Relaxed structures: SrPb3S2Se2

In SrPb3S2Se2, every Sr atom was replaced by Ca or Ba. Each began in the structure of SrPb3S2Se2, and the atoms and the lattice relaxed within its symmetry.

BaPb3S2Se2 (R-3m), held on the lattice of SrPb3S2Se2, relaxed in PBEsol (Quantum ESPRESSO):
{"group": "R-3m", "cell": {"a": 4.262, "c": 41.781}, "sites": [["Ba", "3a", 0, 0, 0], ["Pb", "3b", 0, 0, 0.5], ["Pb", "6c", 0, 0, 0.2438], ["S", "6c", 0, 0, 0.1281], ["Se", "6c", 0, 0, 0.3806]]}
